Relaxed structures from a DFT study of interstitial Mg in Si2ON2 (Cmc21)

They can include metastable forms and reference structures, such as a clean host or a free molecule. Learned potentials proposed many of the starting structures, and made any amorphous part.

A periodic cell (MgN32O16Si32, charge -3, atomic moments summing to 0.5 μB), relaxed in r2SCAN:
81
Lattice="8.8846 -5.5009 0 -8.8846 -5.5009 0 0 -5.5009 -9.712" pbc="T T T"
Si -7.308 -10.08 -9.668
Si 2.778 -7.389 -9.665
Si 2.836 -12.801 -9.619
Si 1.508 -10.161 -9.638
O -0.021 -15.315 -9.528
O -4.523 -12.683 -9.486
O 4.444 -12.518 -9.516
O -0.084 -9.88 -9.487
N -2.155 -11.652 -9.106
N -2.57 -8.898 -9.064
N -2.544 -14.447 -9.032
N 6.964 -11.672 -9.005
N 2.455 -14.335 -8.895
N -6.926 -11.586 -8.9
N 2.333 -8.843 -8.887
N 2.018 -11.554 -8.814
O -0.11 -12.381 -7.846
Si -1.63 -11.852 -7.455
Si -2.854 -9.098 -7.363
Si 5.955 -9.089 -7.36
Si -1.566 -6.325 -7.319
Si 2.813 -9.063 -7.247
Si -6.039 -8.99 -7.231
Si 1.604 -6.277 -7.225
Si 1.274 -11.803 -7.082
O 4.387 -9.483 -7.134
O -4.458 -9.317 -7.058
O 0.022 -6.623 -7.049
N -1.879 -10.324 -6.82
N -2.679 -13.043 -6.682
N 6.945 -10.296 -6.585
N -2.474 -7.576 -6.586
N 2.405 -13.026 -6.472
N -6.938 -10.265 -6.469
N 2.571 -7.503 -6.483
N 1.857 -10.227 -6.447
Si -0.16 -12.692 -5.147
Mg -1.355 -10.018 -4.962
Si -2.941 -7.444 -4.906
Si 6.12 -7.436 -4.949
Si -1.579 -4.684 -4.892
Si -6.055 -7.351 -4.822
Si 3.026 -7.343 -4.811
O -4.488 -6.969 -4.789
Si 1.594 -4.646 -4.789
Si 1.651 -10.044 -4.735
O 4.588 -6.94 -4.604
O 0.003 -4.664 -4.48
N -1.685 -11.862 -4.158
O 0.261 -9.537 -4.192
N 6.293 -8.992 -4.169
N -2.013 -6.197 -4.157
N -2.761 -8.904 -4.132
N 2.767 -8.86 -4.061
N 2.131 -11.542 -3.964
N -6.386 -8.88 -4.038
N 2.087 -6.129 -4.032
Si -2.958 -9.06 -2.504
Si -1.602 -6.335 -2.501
Si 7.365 -6.287 -2.474
Si -2.847 -3.542 -2.474
Si 2.939 -8.987 -2.36
Si 1.561 -6.294 -2.401
Si -7.268 -6.216 -2.364
Si 2.821 -3.538 -2.356
O -0.018 -6.655 -2.251
O 0.044 -11.993 -2.062
O 4.495 -9.303 -2.034
O 4.376 -3.874 -2.042
N -1.928 -4.798 -1.763
N -2.005 -10.302 -1.736
N -2.548 -7.558 -1.735
N 6.434 -7.532 -1.728
N 2.03 -10.236 -1.594
N -6.454 -7.53 -1.615
N 2.47 -7.504 -1.595
N 1.88 -4.778 -1.619
Si -2.954 -7.441 -0.086
Si -1.66 -4.677 -0.061
Si 7.291 -4.656 -0.072
Si -2.882 -1.887 -0.065

A periodic cell (MgN32O16Si32, charge -1, atomic moments summing to 0.3 μB), relaxed in r2SCAN:
81
Lattice="8.8846 -5.5009 0 -8.8846 -5.5009 0 0 -5.5009 -9.712" pbc="T T T"
Si -2.877 -12.934 -9.686
Si 2.832 -12.934 -9.68
Si -7.317 -10.192 -9.699
Si -1.599 -10.192 -9.698
Si 1.546 -10.17 -9.711
Si -2.862 -7.433 -9.679
Si 2.846 -7.434 -9.687
O -0.004 -15.376 -9.448
O -4.458 -12.652 -9.418
O -0.027 -9.876 -9.446
O 4.427 -12.555 -9.268
N -2.463 -14.427 -8.925
N 2.472 -14.441 -8.945
N -6.94 -11.684 -8.915
N -1.976 -11.684 -8.914
N 1.939 -11.671 -8.923
N 6.916 -11.67 -8.923
N -2.503 -8.94 -8.944
N 2.432 -8.926 -8.925
Si -6.015 -9.092 -7.257
Si -2.901 -9.092 -7.256
Si 2.82 -9.074 -7.273
Si 6.034 -9.074 -7.273
Si 1.544 -11.867 -7.239
Si -1.598 -11.82 -7.244
O -4.458 -9.549 -7.15
O 4.427 -9.532 -7.196
Si -1.575 -6.366 -7.239
Si 1.567 -6.319 -7.245
Mg 4.428 -11.742 -7.119
O -0.025 -12.202 -6.999
O -0.006 -6.701 -7
N 2.653 -13.018 -6.587
N -2.684 -7.517 -6.587
N -2.551 -13.069 -6.502
N -6.986 -10.3 -6.502
N -1.93 -10.299 -6.501
N 1.951 -10.341 -6.511
N 6.903 -10.341 -6.511
N 2.52 -7.568 -6.503
O -4.457 -5.989 -5.24
Si 1.618 -10.245 -4.806
Si -1.576 -10.133 -4.81
Si 2.851 -7.424 -4.812
Si 6.001 -7.424 -4.811
Si -1.647 -4.743 -4.806
Si 1.546 -4.632 -4.81
Si -5.552 -7.364 -4.727
Si -3.362 -7.364 -4.724
O 0.029 -9.93 -4.593
O 4.426 -7.105 -4.574
O -0.06 -4.421 -4.599
N -1.96 -11.681 -4.084
N 2.032 -11.731 -4.071
N -6.421 -8.913 -4.08
N -2.491 -8.91 -4.08
N 2.484 -8.935 -4.069
N 6.37 -8.935 -4.069
N -2.058 -6.229 -4.071
N 1.927 -6.181 -4.084
Si -2.912 -9.057 -2.444
Si 2.855 -9.092 -2.401
Si -7.304 -6.361 -2.439
Si -1.611 -6.361 -2.438
Si 1.554 -6.316 -2.413
Si 7.299 -6.315 -2.412
Si -2.886 -3.591 -2.401
Si 2.881 -3.558 -2.443
O -0.012 -12.152 -2.176
O -0.019 -6.651 -2.174
O 4.427 -9.391 -2.121
O 4.427 -3.97 -2.091
N -1.965 -10.316 -1.655
N 1.935 -10.338 -1.653
N -1.965 -4.836 -1.653
N 1.934 -4.816 -1.654
N -6.428 -7.589 -1.618
N -2.488 -7.588 -1.617
N 2.503 -7.561 -1.644
N 6.351 -7.561 -1.643
Si 7.308 -4.668 0

A periodic cell (MgN64O32Si64, charge +2), relaxed in r2SCAN:
161
Lattice="-8.8846 0 9.712 8.8846 0 9.712 -8.8846 11.0019 0" pbc="T T T"
N -6.389 7.572 0.758
Si -2.882 1.915 2.437
Si -1.6 4.664 2.434
Si -6.013 7.42 2.43
Si -7.318 10.172 2.439
O -4.439 7.079 2.678
O -8.885 9.848 2.695
N -1.936 0.691 3.176
N 1.936 0.691 3.177
N -2.519 3.437 3.18
N -6.942 6.181 3.189
N -6.374 8.939 3.176
Si -1.571 0.828 4.859
Si 1.571 0.828 4.859
Si -6.032 3.574 4.851
Si -2.893 3.582 4.867
Si -7.319 6.335 4.857
Si -1.573 6.329 4.853
Si -11.758 9.082 4.853
Si -6.01 9.083 4.853
O 0 1.166 5.1
O -4.464 3.92 5.11
O -8.884 6.672 5.12
O -4.44 9.406 5.103
N -6.385 2.061 5.603
N -2.511 2.068 5.603
N 2.511 2.069 5.603
N -6.996 4.8 5.62
N -1.946 4.818 5.598
N -6.376 7.565 5.605
N -2.502 7.562 5.603
N -10.823 10.318 5.607
N -6.945 10.318 5.607
Si -6.003 1.902 7.263
Si -2.862 1.92 7.282
Si 2.862 1.92 7.282
Si -7.3 4.676 7.293
Si -1.57 4.673 7.275
Si 1.569 4.673 7.275
Si -11.771 7.435 7.273
Si -5.998 7.435 7.273
Si -2.866 7.417 7.281
Si -10.455 10.168 7.282
Si -7.315 10.169 7.282
Si -1.571 10.16 7.274
O -4.438 1.603 7.539
O 4.438 1.603 7.539
O 0 4.34 7.511
O -4.437 7.087 7.532
O -8.885 9.834 7.532
O -8.885 4.301 7.775
N -6.94 0.677 8.029
N -1.939 0.679 8.034
N 1.939 0.679 8.034
N -6.395 3.413 8.043
N -2.495 3.433 8.033
N 2.495 3.433 8.033
N -10.829 6.187 8.025
N -6.94 6.187 8.025
N -1.936 6.18 8.034
N 1.936 6.18 8.034
N -11.397 8.934 8.039
N -6.372 8.934 8.039
N -2.495 8.928 8.036
Si -7.29 0.827 9.691
Si -1.57 0.818 9.708
Si 1.57 0.818 9.709
Si 7.291 0.826 9.691
Si -5.94 3.569 9.689
Si -2.831 3.582 9.71
Si 2.832 3.582 9.71
Si 5.941 3.569 9.689
Si -1.565 6.337 9.707
Si 1.565 6.337 9.707
Si -10.467 6.358 9.689
Si -7.302 6.358 9.689
Si -14.919 9.078 9.71
Si -11.779 9.085 9.709
Si -5.99 9.085 9.708
Si -2.85 9.078 9.71
O -8.885 1.405 9.881
Mg -8.885 3.55 9.891
O 0 1.138 9.962
O -4.411 3.943 9.971
O 4.412 3.943 9.971
O -8.884 6.62 9.951
O 0 6.68 9.95
O -13.349 9.417 9.968
O -4.419 9.417 9.968
N -10.734 4.75 10.401
N -7.034 4.75 10.401
N -6.4 2.089 10.465
N -2.495 2.067 10.458
N 2.495 2.067 10.459
N 6.401 2.089 10.465
N -1.919 4.824 10.464
N 1.92 4.824 10.464
N -11.405 7.554 10.46
N -6.364 7.554 10.46
N -2.495 7.572 10.47
N -15.881 10.328 10.457
N -10.837 10.31 10.463
N -6.932 10.31 10.463
N -1.888 10.328 10.457
Si -6.002 1.915 12.149
Si -2.856 1.921 12.133
Si 2.857 1.921 12.133
Si -7.284 4.664 12.146
Si -1.565 4.675 12.141
Si 1.566 4.675 12.141
Si -11.76 7.426 12.141
Si -6.009 7.426 12.141
Si -2.872 7.42 12.142
Si -10.455 10.168 12.134
Si -7.314 10.168 12.134
O -8.884 4.226 12.175
Si -1.567 10.172 12.151
O -4.435 1.594 12.364
O 4.435 1.594 12.364
O 0 4.347 12.404
O -4.445 7.079 12.39
O -8.885 9.836 12.375
N -1.938 0.678 12.89
N 1.938 0.678 12.89
N -6.365 3.437 12.892
N -2.495 3.431 12.891
N 2.496 3.432 12.891
N -10.803 6.173 12.87
N -6.965 6.173 12.871
N -1.942 6.181 12.901
N -11.383 8.926 12.89
N -6.386 8.927 12.891
N -2.51 8.938 12.887
Si -1.566 0.819 14.561
Si 1.567 0.819 14.561
Si -5.991 3.582 14.579
Si -2.852 3.574 14.563
Si -7.31 6.329 14.565
Si -1.564 6.335 14.569
Si -11.755 9.076 14.564
Si -6.013 9.077 14.565
O 0 1.155 14.821
O -4.42 3.92 14.821
O -8.884 6.644 14.792
O -4.444 9.406 14.815
N -2.499 2.061 15.315
N -6.938 4.818 15.311
N -1.888 4.8 15.331
N -6.382 7.563 15.316
N -2.508 7.565 15.317
N -10.823 10.313 15.317
N -6.947 10.313 15.318
Si -2.882 1.903 16.975
Si -1.584 4.676 17.005
Si -6.019 7.417 16.994
Si -7.314 10.16 16.986
O -4.447 7.087 17.245
O -8.885 9.857 17.253
N -1.945 0.677 17.741
N -6.389 8.929 17.748
N -2.49 3.413 17.755

A periodic cell (MgN64O32Si64), relaxed in r2SCAN:
161
Lattice="-8.8846 0 9.712 8.8846 0 9.712 -8.8846 11.0019 0" pbc="T T T"
N -6.387 7.564 0.745
Si -2.866 1.924 2.433
Si -1.555 4.686 2.436
Si -6.003 7.405 2.426
Si -7.317 10.149 2.453
O -4.443 6.993 2.614
O -8.873 9.798 2.696
N -6.194 8.991 3.117
N -1.918 0.685 3.18
N 1.971 0.673 3.172
N -2.491 3.442 3.178
N -6.979 6.214 3.176
Si -1.536 0.824 4.854
Si 1.639 0.787 4.876
Si -6.026 3.591 4.853
Si -2.859 3.59 4.853
Si -7.301 6.389 4.869
Si -1.584 6.388 4.869
Si -11.756 9.083 4.861
Si -5.607 9.196 4.903
Si -3.278 9.194 4.904
O 0.05 1.091 5.095
O -4.442 3.871 5.1
O -8.892 6.664 5.104
N -6.427 2.077 5.603
N -2.458 2.076 5.603
N 2.512 2.078 5.611
N -6.941 4.842 5.596
N -1.944 4.841 5.596
N -6.378 7.617 5.589
N -2.507 7.616 5.59
N -10.827 10.323 5.611
N -6.83 10.302 5.624
Si -6.005 7.435 7.242
Si -2.881 7.434 7.243
Si -6.022 1.927 7.268
Si -2.864 1.926 7.268
Si 2.871 1.921 7.289
Si -7.308 4.693 7.267
Si -1.577 4.692 7.267
Si 1.566 4.672 7.282
Si -11.757 7.424 7.291
Si -10.447 10.178 7.278
Si -7.287 10.155 7.263
Si -1.598 10.154 7.263
O -4.443 1.597 7.498
O 4.442 1.607 7.549
O -8.879 4.352 7.524
O -0.006 4.352 7.524
O -4.443 7.086 7.542
O -8.876 9.846 7.509
N -6.947 0.685 8.037
N -1.939 0.684 8.037
N 1.948 0.674 8.038
N -6.383 3.441 8.019
N -2.502 3.439 8.019
N 2.493 3.434 8.042
N -10.824 6.185 8.036
N -6.94 6.196 8.027
N -1.947 6.195 8.027
N 1.938 6.186 8.036
N -6.377 8.928 8.049
N -2.507 8.927 8.05
N -11.408 8.951 8.049
Si -7.334 0.838 9.701
Si -1.551 0.837 9.702
Si 1.589 0.818 9.71
Si 7.295 0.817 9.71
Si -11.753 3.58 9.715
Si -6.02 3.594 9.688
Si -2.864 3.592 9.688
Si 2.869 3.581 9.715
Si -10.445 6.322 9.707
Si -7.302 6.34 9.697
Si -1.583 6.339 9.697
Si 1.56 6.323 9.707
Si -14.921 9.073 9.723
Si -11.733 9.072 9.723
Si -6.011 9.075 9.714
Si -2.874 9.074 9.714
O -8.9 1.138 9.963
O 0.015 1.138 9.963
O -4.442 3.877 9.95
O 4.442 3.912 9.957
O -8.878 6.659 9.954
O -0.008 6.659 9.954
O -4.442 9.411 9.979
O -13.327 9.457 10.139
N -6.427 2.092 10.447
N -2.458 2.09 10.447
N 2.506 2.066 10.468
N 6.379 2.065 10.468
N -10.819 4.82 10.472
N -6.931 4.83 10.46
N -1.954 4.829 10.46
N 1.935 4.82 10.471
N -11.383 7.563 10.457
N -6.382 7.569 10.474
N -2.503 7.568 10.474
N -15.806 10.34 10.486
N -10.848 10.339 10.486
N -6.947 10.31 10.475
N -1.937 10.309 10.475
Si -6.048 1.942 12.106
Si -2.838 1.942 12.106
Si 2.866 1.925 12.145
Si -7.298 4.683 12.133
Si -1.588 4.682 12.133
Si 1.554 4.686 12.148
Si -11.767 7.404 12.138
Si -6.013 7.426 12.144
Si -2.872 7.425 12.144
Si -7.319 10.168 12.145
Si -1.565 10.166 12.145
O -4.443 1.469 12.18
Si -10.453 10.148 12.166
Mg -13.325 10.319 12.202
O 4.442 1.601 12.401
O -8.866 4.34 12.384
O -0.019 4.34 12.384
O -4.443 7.102 12.396
O -8.897 9.8 12.409
N -11.575 8.99 12.829
N -1.975 0.671 12.885
N 1.918 0.686 12.892
N -6.347 3.436 12.884
N -2.537 3.435 12.885
N 2.492 3.443 12.889
N -10.791 6.213 12.888
N -6.934 6.183 12.9
N -1.951 6.182 12.9
N -6.386 8.935 12.901
N -2.498 8.934 12.902
O -13.327 10.49 14.111
Si -1.64 0.786 14.588
Si 1.535 0.825 14.566
Si -6.01 3.584 14.575
Si -2.875 3.584 14.575
Si -7.315 6.335 14.572
Si -1.57 6.334 14.572
Si -6.013 9.084 14.573
O -0.05 1.09 14.805
O -4.442 3.926 14.812
O -8.878 6.664 14.817
O -4.442 9.411 14.821
N -2.513 2.077 15.323
N -6.943 4.82 15.321
N -1.941 4.82 15.321
N -6.378 7.573 15.332
N -2.507 7.572 15.332
N -10.94 10.3 15.336
N -6.942 10.324 15.323
Si -2.871 1.92 17.001
Si -1.566 4.671 16.994
Si -6.013 7.424 17.003
Si -7.323 10.179 16.99
O -8.894 9.846 17.22
O -4.443 7.106 17.269
N -1.949 0.673 17.75
N -2.493 3.433 17.754
N -6.362 8.952 17.761

A periodic cell (MgN64O32Si64, charge -2), relaxed in r2SCAN:
161
Lattice="-8.8846 0 9.712 8.8846 0 9.712 -8.8846 11.0019 0" pbc="T T T"
N -6.39 7.568 0.745
Si -2.877 1.939 2.427
Si -1.593 4.7 2.436
Si -6.023 7.446 2.434
Si -7.281 10.163 2.444
O -4.45 7.131 2.627
O -8.899 9.842 2.836
N -1.946 0.704 3.178
N 1.966 0.684 3.164
N -2.516 3.446 3.183
N -6.865 6.132 3.168
N -6.549 8.861 3.243
Si -7.203 6.303 4.834
Mg -8.381 8.828 4.802
Si -1.538 0.849 4.858
Si 1.612 0.818 4.856
Si -6.027 3.552 4.852
Si -2.873 3.579 4.866
Si -1.637 6.386 4.865
O -8.832 6.747 4.882
Si -11.726 9.112 4.89
Si -3.28 9.134 4.928
O 0.037 1.222 5.035
Si -5.581 9.172 4.991
O -4.458 3.881 5.103
N -6.416 2.059 5.618
N -2.485 2.069 5.61
N 2.544 2.062 5.599
N -6.964 4.797 5.607
N -1.958 4.834 5.6
N -6.367 7.585 5.595
N -2.629 7.569 5.599
N -10.699 10.313 5.565
N -6.989 10.283 5.557
O -4.465 9.357 6.269
O -8.868 8.809 6.672
Si -1.631 10.161 7.244
Si -6.005 1.915 7.286
Si -2.83 1.871 7.296
Si 2.852 1.87 7.292
Si -7.308 4.672 7.295
Si -1.604 4.695 7.276
Si 1.567 4.669 7.281
Si -11.673 7.473 7.295
Si -6.058 7.481 7.298
Si -2.97 7.455 7.276
Si -10.013 10.052 7.265
Si -7.676 10.067 7.277
O -4.435 1.598 7.504
O 4.442 1.627 7.549
O -8.878 4.314 7.528
O -0.017 4.408 7.531
O -4.511 7.073 7.667
N -1.909 0.65 8.02
N 1.944 0.643 8.023
N -6.944 0.678 8.044
N -6.377 3.43 8.039
N -2.504 3.429 8.024
N 2.478 3.416 8.023
N -10.812 6.175 8.038
N -6.968 6.178 8.031
N -2.004 6.195 8.026
N 1.989 6.175 8.03
N -11.226 8.95 8.04
N -6.578 8.918 8.09
N -2.442 8.901 8.079
Si -7.314 0.827 9.716
Si -1.555 0.812 9.675
Si 1.567 0.812 9.67
Si 7.303 0.824 9.707
Si -11.759 3.586 9.706
Si -6.008 3.586 9.713
Si -2.861 3.568 9.696
Si 2.859 3.56 9.69
Si -10.466 6.346 9.72
Si -7.316 6.341 9.705
Si -1.593 6.341 9.683
Si 1.577 6.328 9.696
Si -14.894 9.074 9.698
Si -11.709 9.109 9.676
Si -6.056 9.093 9.689
Si -2.881 9.075 9.709
O 4.433 3.899 9.937
O -0.006 6.654 9.911
O -13.315 9.41 9.873
O -4.46 9.4 9.922
O -8.89 1.145 9.963
O 0.009 1.166 9.981
O -4.436 3.902 9.962
O -8.889 6.644 9.98
N -1.943 4.826 10.449
N 1.932 4.807 10.446
N -6.387 2.072 10.463
N -2.479 2.071 10.457
N 2.497 2.059 10.457
N 6.381 2.072 10.463
N -10.841 4.827 10.468
N -6.939 4.825 10.469
N -11.386 7.589 10.459
N -6.389 7.573 10.477
N -2.509 7.571 10.481
N -15.845 10.306 10.471
N -10.82 10.333 10.486
N -6.939 10.332 10.489
N -1.937 10.314 10.486
Si -6.006 1.935 12.136
Si -2.847 1.923 12.125
Si 2.859 1.904 12.126
Si -7.324 4.681 12.142
Si -1.573 4.678 12.117
Si 1.588 4.656 12.121
Si -6.034 7.432 12.143
Si -2.893 7.425 12.142
Si -11.757 7.484 12.148
Si -7.33 10.178 12.144
Si -10.484 10.153 12.173
Si -1.6 10.193 12.161
O -4.431 1.636 12.373
O 4.437 1.591 12.378
O -8.899 4.356 12.376
O 0.005 4.382 12.373
O -4.46 7.101 12.404
O -8.891 9.851 12.409
N -1.94 0.694 12.894
N 1.933 0.682 12.905
N -6.385 3.445 12.895
N -2.485 3.441 12.887
N 2.487 3.407 12.891
N -10.846 6.205 12.892
N -6.967 6.195 12.901
N -1.967 6.179 12.881
N -11.406 8.949 12.927
N -6.379 8.944 12.902
N -2.501 8.931 12.909
Si -1.561 6.33 14.54
Si -1.618 0.789 14.574
Si 1.544 0.816 14.571
Si -6 3.585 14.572
Si -2.849 3.586 14.561
Si -7.349 6.338 14.576
Si -5.999 9.083 14.572
O -0.031 1.102 14.835
O -4.423 3.95 14.798
O -8.921 6.675 14.832
O -4.422 9.415 14.837
N -2.498 2.085 15.323
N -6.957 4.817 15.316
N -1.884 4.825 15.31
N -6.376 7.564 15.316
N -2.461 7.573 15.309
N -10.955 10.319 15.308
N -6.927 10.319 15.324
Si -2.879 1.919 16.994
Si -1.56 4.67 17.002
Si -5.985 7.432 16.99
Si -7.338 10.175 16.987
O -4.391 7.196 17.223
O -8.916 9.884 17.172
N -2.493 3.434 17.746
N -6.424 8.927 17.745
N -1.96 0.675 17.755

A periodic cell (MgN64O32Si64, charge -4), relaxed in r2SCAN:
161
Lattice="-8.8846 0 9.712 8.8846 0 9.712 -8.8846 11.0019 0" pbc="T T T"
N -6.382 7.578 0.769
O -8.886 9.469 1.852
Si -2.842 1.872 2.354
Si -1.582 4.632 2.411
Si -6.005 7.447 2.446
Si -10.395 10.049 2.498
Si -7.52 10.113 2.552
O -4.426 7.065 2.667
N -1.867 0.677 2.874
N -2.511 3.413 3.147
N 1.897 0.693 3.212
N -6.941 6.193 3.201
N -6.32 8.952 3.18
Si -9.206 9.323 4.397
Mg -1.382 0.903 4.751
Si -2.901 3.536 4.836
Si 1.628 0.856 4.925
Si -5.991 3.599 4.862
Si -7.305 6.329 4.881
Si -1.556 6.287 4.852
Si -6.012 9.09 4.861
O -4.452 4.051 4.985
O -4.404 9.329 5.077
O -8.873 6.388 5.226
O 0.256 1.376 5.491
N -6.346 2.081 5.636
N -2.702 2.106 5.636
N 2.739 2.065 5.596
N -6.889 4.823 5.641
N -1.929 4.785 5.586
N -2.485 7.532 5.589
N -6.379 7.569 5.625
N -10.682 10.132 5.631
N -6.697 10.401 5.719
Si -6.015 1.921 7.329
Si -2.906 1.912 7.256
Si 2.944 1.928 7.285
Si -1.573 4.629 7.259
Si -7.301 4.676 7.291
Si 1.581 4.669 7.288
Si -11.764 7.424 7.255
Si -6.016 7.429 7.292
Si -2.868 7.398 7.262
Si -10.42 10.16 7.274
Si -7.262 10.218 7.303
Si -1.563 10.158 7.285
O -8.873 4.346 7.525
O 0.009 4.346 7.53
O -4.444 7.073 7.518
O 4.504 1.615 7.619
O -8.833 9.931 7.621
O -4.469 1.596 7.672
N -1.983 0.659 8.038
N 2.513 3.437 8.041
N -10.828 6.175 8.014
N -1.939 6.151 8.003
N 1.942 6.187 8.048
N -2.517 8.911 7.989
N -6.976 0.691 8.054
N 2.023 0.705 8.084
N -6.389 3.442 8.065
N -2.487 3.413 8.058
N -6.934 6.182 8.055
N -11.328 8.897 8.053
N -6.413 8.915 8.061
Si -1.575 0.806 9.686
Si 1.585 0.843 9.723
Si 7.285 0.769 9.744
Si -6.018 3.579 9.738
Si -2.864 3.552 9.712
Si 2.87 3.597 9.715
Si -10.467 6.306 9.686
Si -7.322 6.328 9.719
Si -1.588 6.304 9.682
Si 1.569 6.35 9.724
Si -11.725 9.05 9.704
Si -6.044 9.071 9.721
Si -2.887 9.058 9.685
Si -7.321 0.804 9.762
Si -14.895 9.126 9.772
O 0.001 1.148 9.943
O 4.439 3.958 9.917
O -8.897 6.633 9.94
O -0.014 6.626 9.935
O -4.477 9.338 9.896
O -8.9 1.128 9.957
O -4.437 3.887 9.973
O -13.29 9.365 9.954
N 6.326 2.077 10.363
N -10.828 4.805 10.443
N -2.573 7.498 10.387
N -2.02 10.279 10.392
N -2.496 2.04 10.468
N -6.418 2.094 10.489
N 2.479 2.101 10.486
N -6.926 4.838 10.489
N -1.933 4.791 10.453
N 1.946 4.835 10.48
N -11.37 7.542 10.469
N -6.457 7.587 10.495
N -10.793 10.293 10.468
N -6.926 10.337 10.494
N -15.702 10.39 10.547
Si -2.872 1.906 12.136
Si -1.583 4.687 12.13
Si -11.738 7.394 12.138
Si -6.032 7.388 12.149
Si -2.987 7.389 12.064
Si -10.423 10.157 12.137
Si -6.043 1.891 12.158
Si 2.878 1.939 12.15
Si -7.314 4.662 12.16
Si 1.567 4.688 12.153
Si -7.263 10.165 12.17
O -4.518 6.832 12.285
O -4.444 1.588 12.377
O 4.438 1.641 12.353
O -8.885 4.317 12.354
O -0.007 4.358 12.374
O -8.846 9.842 12.409
N -2.923 8.946 12.674
N -1.955 6.201 12.85
N -1.925 0.667 12.889
N 1.973 0.679 12.918
N -6.362 3.441 12.903
N -2.485 3.416 12.878
N 2.458 3.428 12.914
N -10.793 6.162 12.882
N -7.003 6.189 12.917
N -11.341 8.906 12.884
N -6.328 8.916 12.919
Si -2.749 9.018 14.429
Si -1.558 6.367 14.527
Si -1.556 0.814 14.567
Si 1.615 0.829 14.595
Si -5.958 3.584 14.571
Si -2.849 3.587 14.554
Si -7.3 6.334 14.6
Si -11.724 9.048 14.558
Si -5.909 9.085 14.598
O 0.026 1.138 14.815
O -4.4 4.008 14.767
O -8.876 6.645 14.854
O -4.357 9.399 14.874
N -2.503 2.055 15.303
N -6.916 4.815 15.333
N -1.915 4.804 15.28
N -2.614 7.466 15.289
N -6.359 7.574 15.348
N -10.802 10.299 15.306
N -6.886 10.322 15.341
Si -1.556 4.686 16.943
Si -2.821 1.918 16.999
Si -6.005 7.441 17.034
Si -7.3 10.175 17.015
O -8.871 9.802 17.197
O -4.444 7.111 17.319
N -1.886 0.68 17.72
N -2.485 3.457 17.701
N -6.381 8.947 17.791
Si -2.876 3.579 19.373
